Relaxed structures from a DFT study of interstitial W in ZrSiO4 (I41/amd)

They can include metastable forms and reference structures, such as a clean host or a free molecule. Learned potentials proposed many of the starting structures, and made any amorphous part.

A periodic cell (O168Si42WZr42, charge +2, atomic moments summing to 1.9 μB), relaxed in r2SCAN:
253
Lattice="-13.2452 0 5.988 -6.6226 -13.2452 0 3.3113 3.3113 14.9701" pbc="T T T"
O -4.532 -8.292 0.335
Si -3.311 -4.951 0.744
O -6.756 -10.327 1.117
O -7 -12.79 1.244
O -9.932 -12.801 1.821
O -3.307 -6.169 1.819
O -3.323 -3.737 1.823
Si -6.83 -11.46 2.235
Zr -3.356 -1.654 2.247
Si -6.623 -4.949 2.253
O -7.841 -8.282 2.679
O -5.404 -8.291 2.659
O -1.243 -1.721 2.671
O -5.421 -1.641 2.674
O -12.032 -11.592 3.31
O -7.842 -4.958 3.324
O -5.402 -4.965 3.322
O -7.873 -11.454 3.423
Si -6.614 -8.285 3.745
Zr -9.933 -4.976 3.746
Zr -3.31 -4.95 3.75
Si -6.638 -1.655 3.746
Zr -9.973 -11.581 3.754
O -9.955 -9.504 4.166
O -9.937 -7.065 4.168
O -3.319 -7.05 4.166
O -9.956 -2.871 4.167
O -3.323 -2.866 4.167
O -3.298 -0.426 4.167
O -13.228 -9.511 4.807
O -6.564 -9.527 4.799
O -13.247 -7.076 4.811
O -6.621 -7.071 4.821
O -6.608 -2.874 4.817
O -6.634 -0.432 4.817
O -0.025 -0.401 4.778
Zr -13.21 -11.59 5.225
Si -9.935 -8.286 5.24
Zr -13.245 -5.005 5.222
Zr -6.619 -4.97 5.242
Si -9.891 -1.659 5.23
Si -3.293 -1.649 5.24
Zr -6.664 -11.586 5.313
O -15.309 -11.457 5.559
O -11.15 -11.597 5.67
O -8.722 -11.598 5.699
O -11.155 -4.983 5.665
O -8.713 -4.978 5.665
O -4.527 -4.969 5.667
O -2.089 -4.962 5.663
O -17.801 -11.7 5.975
O -15.34 -8.288 6.302
O -11.153 -8.29 6.314
O -8.705 -8.306 6.3
O -4.537 -8.259 6.323
O -8.689 -1.724 6.312
O -2.067 -1.654 6.304
O -11.156 -1.627 6.293
O -4.511 -1.644 6.31
Si -16.351 -11.462 6.748
Zr -13.244 -8.295 6.737
Zr -6.62 -8.267 6.744
Si -9.933 -5.01 6.733
Si -3.307 -4.967 6.739
Zr -13.397 -1.78 6.682
Zr -6.576 -1.666 6.737
Si -9.942 -11.601 6.761
O -13.238 -3.799 7.149
O -13.254 -10.384 7.165
O -6.624 -10.378 7.166
O -13.249 -6.219 7.159
O -6.624 -6.188 7.163
O -6.606 -3.752 7.161
O -6.628 0.434 7.161
O 0.006 0.439 7.165
W -11.59 0.088 7.486
O -9.558 0.453 7.738
O -9.943 -10.38 7.82
O -9.928 -6.223 7.806
O -3.308 -6.186 7.814
O -9.939 -3.799 7.819
O -3.302 -3.746 7.809
O -3.312 0.423 7.82
O -16.426 -10.329 7.866
Si -13.216 -11.598 8.241
Zr -9.934 -8.301 8.234
Zr -3.313 -8.273 8.238
Zr -16.55 -8.225 8.241
Si -13.244 -5.008 8.237
Si -6.617 -4.969 8.238
Zr -3.277 -1.66 8.241
Zr -9.779 -1.78 8.289
Si 0 1.653 8.25
O -14.468 -8.277 8.664
O -12.027 -8.295 8.659
O -7.84 -8.285 8.654
O -5.401 -8.277 8.665
O -7.754 -1.681 8.666
O -5.347 -1.653 8.662
O -1.195 -1.657 8.655
O -12.021 -1.628 8.678
O -18.627 -11.699 8.997
O -14.423 -11.579 9.344
O -12.003 -11.6 9.31
O -14.465 -4.974 9.304
O -12.022 -4.985 9.304
O -7.84 -4.964 9.307
O -5.398 -4.974 9.309
O -1.219 1.65 9.313
O 1.218 1.658 9.314
Si -13.245 -8.286 9.732
Si -6.625 -8.28 9.73
Zr -9.93 -5.005 9.742
Zr -3.308 -4.965 9.732
Si -13.286 -1.659 9.742
Si -6.547 -1.658 9.749
Si 0.02 -1.654 9.733
Zr -3.301 1.645 9.741
Zr -16.455 -11.544 9.781
O -9.908 -0.43 10.128
O -16.577 -9.489 10.175
O -9.936 -9.51 10.158
O -9.938 -7.075 10.153
O -3.28 -7.057 10.171
O -9.888 -2.886 10.178
O -3.293 -2.877 10.158
O -3.288 -0.438 10.163
O -13.246 -9.503 10.808
O -6.628 -9.497 10.805
O -13.245 -7.063 10.802
O -6.631 -7.061 10.804
O -13.222 -2.871 10.803
O -6.582 -2.876 10.815
O -6.59 -0.432 10.808
O 0.015 -0.436 10.803
Si -16.567 -8.259 11.239
Si -9.948 -8.292 11.226
Si -3.286 -8.277 11.236
Zr -13.243 -4.978 11.226
Zr -6.618 -4.966 11.231
Si -3.297 -1.658 11.232
Si -9.919 -1.64 11.228
Zr -6.592 1.656 11.248
Zr -0.003 1.655 11.232
O -17.782 -11.593 11.593
O -11.15 -4.969 11.646
O -2.086 -4.951 11.645
O -15.348 -11.574 11.657
O -8.712 -4.981 11.65
O -4.528 -4.962 11.653
O -4.526 1.652 11.653
O -2.092 1.658 11.657
O 2.086 1.678 11.654
O -15.342 -8.27 12.3
O -11.166 -8.281 12.296
O -8.73 -8.28 12.298
O -4.526 -8.268 12.297
O -4.519 -1.654 12.304
O -2.081 -1.659 12.306
O -11.152 -1.633 12.28
O -8.703 -1.631 12.299
Si -16.587 -11.583 12.719
Zr -13.254 -8.279 12.719
Zr -6.661 -8.275 12.705
Si -9.932 -4.964 12.722
Si -3.304 -4.949 12.714
Zr -13.228 -1.669 12.731
Zr -6.612 -1.658 12.729
Zr 0.004 -1.658 12.724
Si -3.311 1.659 12.728
O -6.652 -10.365 13.147
O -13.245 -6.187 13.144
O -6.623 -6.188 13.147
O -13.237 -3.749 13.146
O -6.628 -3.746 13.149
O -0.035 0.435 13.14
O -13.25 -10.37 13.15
O -6.628 0.439 13.15
O -16.594 -10.364 13.787
O -9.954 -10.366 13.793
O -9.94 -6.182 13.794
O -3.296 -6.18 13.778
O -9.932 -3.738 13.787
O -3.305 -3.739 13.8
O -9.962 0.444 13.786
O -3.321 0.44 13.799
Zr -9.951 -8.275 14.212
Zr -3.418 -8.234 14.172
Si -13.242 -4.97 14.218
Si -6.626 -4.965 14.219
Zr -9.922 -1.649 14.216
Zr -3.307 -1.637 14.218
Si -6.64 1.656 14.222
Si -0.072 1.655 14.206
O -14.471 -8.283 14.637
O -12.031 -8.28 14.64
O -7.869 -8.281 14.64
O -5.449 -8.263 14.609
O -12.013 -1.656 14.64
O -7.838 -1.652 14.648
O -5.399 -1.653 14.648
O -1.22 -1.653 14.647
O -14.459 -4.967 15.292
O -12.026 -4.967 15.294
O -7.842 -4.967 15.294
O -5.403 -4.954 15.289
O 1.133 1.635 15.289
O -7.859 1.655 15.295
O -5.426 1.656 15.301
O -1.273 1.664 15.291
Si -13.252 -8.283 15.7
Si -6.657 -8.276 15.711
Zr -9.935 -4.964 15.711
Zr -3.32 -4.911 15.71
Si -6.619 -1.655 15.72
Zr -9.945 1.662 15.721
Zr -3.343 1.663 15.716
O -9.936 -9.5 16.131
O -9.927 -7.054 16.131
O -9.931 -2.872 16.135
O -3.311 -2.856 16.148
O -9.929 -0.427 16.144
O -3.315 -0.423 16.148
O -16.532 -9.496 16.155
O -13.254 -9.496 16.787
O -13.249 -7.069 16.785
O -6.619 -7.06 16.785
O -13.235 -2.876 16.79
O -6.616 -2.872 16.796
O -6.625 -0.436 16.794
Si -9.929 -8.277 17.189
Zr -13.25 -4.956 17.207
Zr -6.627 -4.963 17.211
Si -9.932 -1.654 17.209
Zr -6.638 1.642 17.211
O -11.163 -4.988 17.644
O -8.717 -4.967 17.631
O -8.713 1.676 17.659
O -4.553 1.657 17.651
O -15.335 -8.286 18.349
O -11.149 -8.285 18.252
O -11.151 -1.67 18.283
O -8.714 -1.66 18.287
Zr -13.207 -8.275 18.638
Si -9.935 -4.98 18.704
Si -9.944 1.67 18.713
O -13.247 -3.76 19.133
O -13.304 -6.217 19.152
O -6.596 2.908 19.173
O -9.975 0.424 19.762
O -9.957 2.88 19.813
Si -13.256 -4.975 20.206
O -12.023 -1.648 20.632

A periodic cell (O168Si42WZr42), relaxed in r2SCAN:
253
Lattice="-13.2452 0 5.988 -6.6226 -13.2452 0 3.3113 3.3113 14.9701" pbc="T T T"
O -4.524 -8.28 0.339
Si -3.315 -4.955 0.75
O -6.756 -10.323 1.157
O -7.113 -12.801 1.325
O -9.956 -12.793 1.835
O -3.306 -6.174 1.824
O -3.334 -3.743 1.827
Zr -3.337 -1.65 2.242
Si -6.822 -11.473 2.268
Si -6.626 -4.961 2.25
O -7.848 -8.27 2.686
O -5.407 -8.28 2.667
O -1.268 -1.744 2.702
O -5.417 -1.645 2.67
O -12.036 -11.583 3.311
O -7.845 -4.963 3.321
O -5.406 -4.972 3.323
O -7.906 -11.422 3.437
Si -6.62 -8.273 3.748
Zr -9.937 -4.971 3.741
Zr -3.315 -4.955 3.75
Si -6.631 -1.654 3.745
Zr -9.974 -11.58 3.768
O -9.941 -2.871 4.147
O -9.964 -9.495 4.174
O -9.936 -7.058 4.17
O -3.315 -7.057 4.174
O -3.34 -2.875 4.178
O -3.312 -0.428 4.177
O -13.219 -9.496 4.81
O -6.583 -9.496 4.822
O -13.246 -7.061 4.814
O -6.622 -7.056 4.823
O -6.609 -2.875 4.814
O -6.63 -0.43 4.814
O -0.06 -0.409 4.806
Zr -13.206 -11.584 5.218
Si -9.938 -8.276 5.245
Zr -13.245 -4.979 5.24
Zr -6.622 -4.962 5.245
Si -9.892 -1.655 5.215
Si -3.314 -1.653 5.244
Zr -6.652 -11.579 5.283
O -15.26 -11.436 5.573
O -11.148 -11.587 5.677
O -8.72 -11.595 5.711
O -11.151 -4.982 5.655
O -8.714 -4.966 5.668
O -4.531 -4.975 5.671
O -2.093 -4.966 5.67
O -17.698 -11.565 5.792
O -11.15 -1.612 6.25
O -15.333 -8.276 6.305
O -11.152 -8.276 6.322
O -8.711 -8.291 6.308
O -4.535 -8.265 6.325
O -8.685 -1.726 6.288
O -2.09 -1.661 6.312
O -4.527 -1.647 6.32
Si -16.354 -11.462 6.732
Zr -13.242 -8.281 6.738
Zr -6.622 -8.268 6.744
Si -9.938 -4.986 6.736
Si -3.312 -4.972 6.744
Zr -13.329 -1.699 6.702
Zr -6.607 -1.655 6.746
Si -9.94 -11.595 6.766
O -13.238 -10.368 7.169
O -6.626 -10.369 7.169
O -13.248 -6.207 7.168
O -6.626 -6.186 7.168
O -13.217 -3.783 7.151
O -6.606 -3.75 7.163
O -6.609 0.445 7.158
O -0.003 0.439 7.169
W -11.612 0.197 7.444
O -9.497 0.461 7.701
O -9.946 -10.372 7.827
O -9.932 -6.206 7.806
O -3.311 -6.191 7.82
O -9.962 -3.781 7.818
O -3.311 -3.753 7.815
O -3.321 0.428 7.828
O -16.434 -10.321 7.855
Si -13.227 -11.588 8.24
Zr -9.934 -8.284 8.241
Zr -3.315 -8.28 8.245
Si -13.244 -4.983 8.236
Si -6.619 -4.965 8.24
Zr -9.874 -1.701 8.249
Zr -3.3 -1.665 8.241
Si -0.007 1.658 8.244
Zr -16.553 -8.24 8.252
O -14.464 -8.269 8.667
O -12.023 -8.281 8.666
O -7.841 -8.279 8.661
O -5.403 -8.275 8.666
O -7.786 -1.667 8.654
O -5.369 -1.656 8.672
O -1.213 -1.657 8.659
O -12.051 -1.583 8.697
O -18.694 -11.613 9.159
O -14.428 -11.559 9.341
O -12.011 -11.596 9.312
O -14.467 -4.963 9.307
O -12.031 -4.982 9.317
O -7.842 -4.962 9.308
O -5.401 -4.971 9.314
O -1.227 1.655 9.311
O 1.214 1.659 9.305
Zr -16.52 -11.594 9.719
Si -13.243 -8.276 9.736
Si -6.623 -8.278 9.736
Zr -9.935 -4.974 9.733
Zr -3.312 -4.978 9.743
Si -13.298 -1.652 9.749
Si -6.589 -1.657 9.74
Si 0.005 -1.656 9.733
Zr -3.314 1.649 9.746
O -16.577 -9.501 10.17
O -9.933 -9.502 10.164
O -9.933 -7.062 10.156
O -3.288 -7.071 10.18
O -9.931 -2.884 10.174
O -3.302 -2.885 10.163
O -9.893 -0.429 10.155
O -3.299 -0.444 10.166
O -13.239 -9.494 10.811
O -6.626 -9.501 10.802
O -13.249 -7.056 10.809
O -6.625 -7.058 10.806
O -13.231 -2.867 10.819
O -6.604 -2.876 10.812
O -6.609 -0.436 10.81
O -0.001 -0.436 10.802
Si -16.565 -8.278 11.237
Si -9.935 -8.279 11.23
Zr -13.246 -4.968 11.231
Zr -6.622 -4.968 11.233
Si -3.306 -1.665 11.234
Si -9.929 -1.65 11.228
Zr -6.621 1.658 11.235
Zr -0.01 1.657 11.228
Si -3.298 -8.294 11.255
O -17.789 -11.603 11.615
O -15.351 -11.585 11.646
O 2.078 1.626 11.626
O -11.157 -4.969 11.653
O -8.715 -4.968 11.652
O -4.529 -4.984 11.663
O -2.091 -4.968 11.653
O -4.538 1.65 11.655
O -2.103 1.651 11.658
O -15.341 -8.278 12.303
O -11.158 -8.274 12.299
O -8.717 -8.277 12.302
O -4.53 -8.295 12.307
O -8.713 -1.657 12.305
O -4.527 -1.662 12.305
O -2.089 -1.663 12.308
O -11.158 -1.632 12.29
Si -16.58 -11.589 12.71
Zr -13.249 -8.276 12.722
Zr -6.617 -8.275 12.726
Si -9.935 -4.964 12.723
Si -3.306 -4.991 12.734
Zr -13.244 -1.657 12.733
Zr -6.621 -1.657 12.726
Zr 0.001 -1.653 12.726
Si -3.322 1.652 12.729
O -6.649 -10.373 13.142
O -6.635 -6.179 13.147
O -6.627 -3.743 13.15
O -0.029 0.436 13.144
O -13.255 -10.369 13.151
O -13.249 -6.184 13.151
O -13.244 -3.745 13.154
O -6.635 0.437 13.151
O -16.584 -10.369 13.784
O -9.957 -10.37 13.793
O -9.938 -6.181 13.796
O -3.283 -6.205 13.807
O -3.31 -3.757 13.797
O -9.939 -3.742 13.792
O -9.951 0.439 13.786
O -3.328 0.431 13.798
Zr -9.937 -8.276 14.211
Si -13.247 -4.966 14.225
Si -6.628 -4.962 14.222
Zr -9.932 -1.652 14.218
Zr -3.312 -1.657 14.222
Si -6.639 1.656 14.221
Si -0.052 1.656 14.216
Zr -3.322 -8.34 14.283
O -14.469 -8.28 14.642
O -12.028 -8.272 14.643
O -7.864 -8.28 14.649
O -5.444 -8.248 14.617
O -12.022 -1.654 14.646
O -7.844 -1.657 14.647
O -5.405 -1.657 14.646
O -1.223 -1.655 14.649
O -14.466 -4.967 15.298
O -12.028 -4.967 15.297
O -7.847 -4.961 15.293
O -5.41 -4.95 15.295
O 1.138 1.643 15.306
O -7.858 1.657 15.292
O -5.422 1.656 15.296
O -1.272 1.661 15.284
Si -13.249 -8.277 15.71
Si -6.642 -8.272 15.716
Zr -9.936 -4.963 15.715
Zr -3.317 -4.944 15.705
Si -6.624 -1.655 15.718
Zr -9.947 1.656 15.712
Zr -3.334 1.656 15.72
O -9.935 -9.498 16.131
O -9.929 -7.052 16.132
O -9.938 -2.874 16.137
O -3.314 -2.867 16.145
O -9.93 -0.437 16.14
O -3.317 -0.432 16.147
O -16.547 -9.503 16.151
O -13.25 -9.496 16.783
O -13.254 -7.059 16.787
O -6.63 -7.052 16.791
O -13.245 -2.876 16.791
O -6.622 -2.872 16.794
O -6.628 -0.433 16.786
Si -9.935 -8.276 17.193
Zr -13.25 -4.959 17.216
Zr -6.625 -4.964 17.218
Si -9.936 -1.658 17.213
Zr -6.635 1.655 17.207
O -11.157 -4.974 17.645
O -8.717 -4.957 17.632
O -8.722 1.668 17.649
O -4.543 1.654 17.645
O -15.326 -8.319 18.331
O -11.154 -8.28 18.252
O -11.158 -1.667 18.282
O -8.715 -1.663 18.282
Zr -13.226 -8.267 18.68
Si -9.931 -4.966 18.709
Si -9.961 1.636 18.699
O -13.274 -6.183 19.136
O -13.25 -3.744 19.139
O -6.575 2.901 19.147
O -9.958 0.403 19.752
O -10.041 2.851 19.764
Si -13.249 -4.962 20.211
O -12.029 -1.648 20.636

A periodic cell (O168Si42WZr42, charge -2), relaxed in r2SCAN:
253
Lattice="-13.2452 0 5.988 -6.6226 -13.2452 0 3.3113 3.3113 14.9701" pbc="T T T"
O -4.509 -8.267 0.325
Si -3.295 -4.98 0.75
O -6.51 -10.329 1.215
W -8.237 -13.032 1.418
O -3.288 -6.204 1.817
O -3.295 -3.784 1.841
Si -6.613 -4.96 2.245
Zr -3.355 -1.683 2.264
Si -6.864 -11.472 2.399
O -1.18 -1.61 2.637
O -7.812 -8.237 2.718
O -5.374 -8.222 2.686
O -5.45 -1.672 2.652
O -12.019 -11.571 3.335
O -5.392 -4.953 3.318
O -7.835 -4.942 3.313
O -5.471 -11.589 3.363
Zr -9.717 -11.648 3.597
O -7.747 -10.804 3.662
Zr -9.919 -4.961 3.739
Zr -3.301 -4.972 3.742
Si -6.641 -1.647 3.741
Si -6.576 -8.232 3.779
O -9.978 -9.478 4.148
O -9.894 -2.876 4.142
O -3.293 -7.054 4.179
O -9.922 -7.037 4.191
O -3.302 -2.902 4.198
O -3.354 -0.461 4.155
O -13.237 -9.483 4.813
O -13.239 -7.056 4.815
O -6.629 -6.982 4.822
O -6.617 -2.865 4.813
O -6.619 -0.435 4.815
O 0.005 -0.395 4.827
O -6.361 -9.343 4.954
Zr -13.185 -11.583 5.215
Si -9.923 -8.292 5.234
Zr -13.229 -4.984 5.241
Zr -6.609 -4.935 5.248
Si -9.869 -1.666 5.222
Si -3.31 -1.657 5.241
Zr -6.615 -11.483 5.28
O -17.696 -11.516 5.613
O -8.706 -11.694 5.7
O -15.292 -11.584 5.672
O -11.186 -11.612 5.719
O -11.134 -4.966 5.662
O -4.518 -4.973 5.68
O -2.077 -4.973 5.674
O -8.697 -4.944 5.667
O -15.321 -8.282 6.312
O -11.137 -8.273 6.321
O -8.693 -8.295 6.301
O -11.057 -1.731 6.305
O -8.656 -1.655 6.296
O -4.521 -1.664 6.325
O -2.091 -1.64 6.315
O -4.48 -8.199 6.374
Si -16.524 -11.58 6.731
Si -9.944 -11.62 6.73
Zr -13.235 -8.295 6.735
Si -9.916 -4.965 6.737
Si -3.296 -4.966 6.747
Zr -13.139 -1.701 6.656
Zr -6.6 -1.631 6.743
Zr -6.591 -8.228 6.758
O -19.365 -12.908 7.034
O -13.213 -3.797 7.141
O -13.251 -10.36 7.173
O -6.631 -10.343 7.2
O -13.237 -6.218 7.173
O -6.61 -6.155 7.181
O -6.602 -3.723 7.178
O -6.628 0.431 7.181
O 0.015 0.439 7.195
O -16.558 -10.369 7.819
O -9.913 -10.386 7.804
O -9.914 -6.19 7.802
O -3.283 -6.175 7.837
O -9.902 -3.756 7.821
O -3.299 -3.744 7.815
O -9.909 0.439 7.798
O -3.328 0.428 7.843
Si -13.268 -11.584 8.236
Si -6.629 -11.582 8.247
Zr -16.549 -8.283 8.24
Zr -9.929 -8.292 8.217
Si -13.229 -4.987 8.231
Si -6.605 -4.939 8.25
Zr -3.303 -1.655 8.241
Zr -9.917 -1.647 8.224
Zr -3.305 -8.267 8.262
O -14.461 -8.277 8.666
O -12.018 -8.277 8.66
O -7.847 -8.259 8.671
O -5.401 -8.261 8.68
O -11.97 -1.7 8.684
O -7.83 -1.653 8.666
O -5.387 -1.655 8.677
O -1.215 -1.662 8.655
O -14.485 -11.579 9.313
O -12.042 -11.581 9.308
O -14.447 -4.967 9.308
O -12.011 -4.97 9.306
O -7.823 -4.955 9.321
O -5.386 -4.953 9.323
O -1.224 1.655 9.32
O 1.217 1.673 9.313
Zr -16.638 -11.586 9.721
Si -13.238 -8.267 9.73
Si -6.629 -8.27 9.739
Zr -9.918 -4.962 9.726
Si -6.614 -1.652 9.737
Si 0.007 -1.66 9.72
Si -13.206 -1.595 9.722
Zr -3.326 1.65 9.724
Zr -3.294 -4.973 9.75
O -9.954 -9.5 10.137
O -9.944 -7.055 10.143
O -16.567 -9.491 10.177
O -3.316 -7.067 10.186
O -9.897 -2.876 10.164
O -3.297 -2.882 10.164
O -9.927 -0.429 10.154
O -3.304 -0.441 10.171
O -13.239 -9.484 10.804
O -6.632 -9.496 10.803
O -6.621 -7.052 10.812
O -13.237 -7.044 10.8
O -6.616 -2.871 10.812
O -13.26 -2.839 10.785
O -6.615 -0.433 10.809
O 0.004 -0.439 10.786
Zr -13.262 -11.579 11.213
Si -16.546 -8.268 11.244
Si -9.945 -8.28 11.205
Zr -6.602 -4.96 11.245
Zr -13.237 -4.938 11.219
Si -3.303 -1.663 11.236
Si -9.922 -1.649 11.223
Zr -0.01 1.65 11.218
Si -3.319 -8.29 11.271
O -11.144 -4.948 11.641
O 2.083 1.613 11.628
O -4.541 1.658 11.646
O -2.102 1.656 11.648
O -17.762 -11.574 11.671
O -15.328 -11.584 11.659
O -8.7 -4.976 11.66
O -4.512 -4.975 11.665
O -2.079 -4.978 11.665
O -15.314 -8.28 12.302
O -11.162 -8.274 12.285
O -8.723 -8.289 12.26
O -4.553 -8.301 12.324
O -11.144 -1.651 12.292
O -4.524 -1.666 12.303
O -2.082 -1.665 12.305
O -8.706 -1.642 12.302
Si -16.541 -11.578 12.73
Zr -13.251 -8.264 12.719
Zr -6.627 -8.28 12.705
Si -9.93 -4.959 12.719
Si -3.296 -4.994 12.749
Zr 0.011 -1.664 12.716
Zr -13.245 -1.622 12.706
Zr -6.613 -1.648 12.727
Si -3.323 1.65 12.719
O -13.239 -10.357 13.144
O -13.235 -6.171 13.147
O -13.237 -3.732 13.139
O -6.618 0.442 13.146
O -0.023 0.422 13.103
O -6.647 -10.375 13.161
O -6.581 -6.179 13.16
O -6.598 -3.742 13.151
O -16.55 -10.358 13.804
O -9.94 -10.369 13.785
O -9.961 -6.178 13.785
O -3.3 -6.204 13.824
O -3.299 -3.753 13.799
O -9.928 -3.737 13.785
O -9.927 0.445 13.801
O -3.329 0.428 13.786
Zr -9.977 -8.272 14.197
Si -6.603 -4.955 14.234
Si -13.235 -4.949 14.216
Zr -9.931 -1.653 14.217
Zr -3.3 -1.668 14.232
Si -0.026 1.617 14.199
Si -6.619 1.666 14.21
Zr -3.25 -8.349 14.348
O -7.916 -8.13 14.542
O -12.044 -8.264 14.639
O -12.017 -1.66 14.639
O -7.836 -1.657 14.643
O -5.399 -1.654 14.643
O -1.205 -1.656 14.648
O -14.47 -8.267 14.652
O -5.486 -8.305 14.726
O 1.225 1.548 15.227
O -14.453 -4.954 15.294
O -12.017 -4.951 15.29
O -5.397 -4.96 15.322
O -7.846 -4.93 15.273
O -1.245 1.579 15.26
O -7.841 1.668 15.274
O -5.402 1.664 15.285
Si -13.253 -8.27 15.723
Si -6.81 -8.151 15.7
Zr -9.919 -4.965 15.715
Zr -3.292 -4.997 15.736
Si -6.617 -1.648 15.715
Zr -9.934 1.659 15.71
Zr -3.312 1.662 15.717
O -9.94 -9.481 16.122
O -9.931 -7.051 16.139
O -9.934 -2.871 16.128
O -3.297 -2.866 16.143
O -9.926 -0.44 16.136
O -3.315 -0.433 16.136
O -16.567 -9.501 16.162
O -7.052 -9.492 16.637
O -13.246 -9.496 16.78
O -13.243 -7.048 16.786
O -6.778 -6.962 16.768
O -13.24 -2.875 16.787
O -6.61 -2.858 16.797
O -6.623 -0.423 16.775
Si -9.91 -8.272 17.222
Zr -13.232 -4.966 17.217
Si -9.923 -1.66 17.209
Zr -6.623 1.664 17.2
Zr -6.608 -4.939 17.255
O -11.146 -4.96 17.636
O -8.717 -4.919 17.627
O -8.711 1.626 17.597
O -4.551 1.668 17.64
O -15.322 -8.294 18.294
O -11.153 -8.278 18.27
O -11.146 -1.667 18.276
O -8.699 -1.675 18.274
Zr -13.228 -8.268 18.72
Si -9.924 -4.959 18.707
Si -9.93 1.616 18.669
O -13.212 -6.169 19.123
O -13.232 -3.742 19.139
O -6.609 2.872 19.131
O -9.886 0.385 19.723
O -9.922 2.839 19.704
Si -13.228 -4.964 20.211
O -12.015 -1.659 20.626
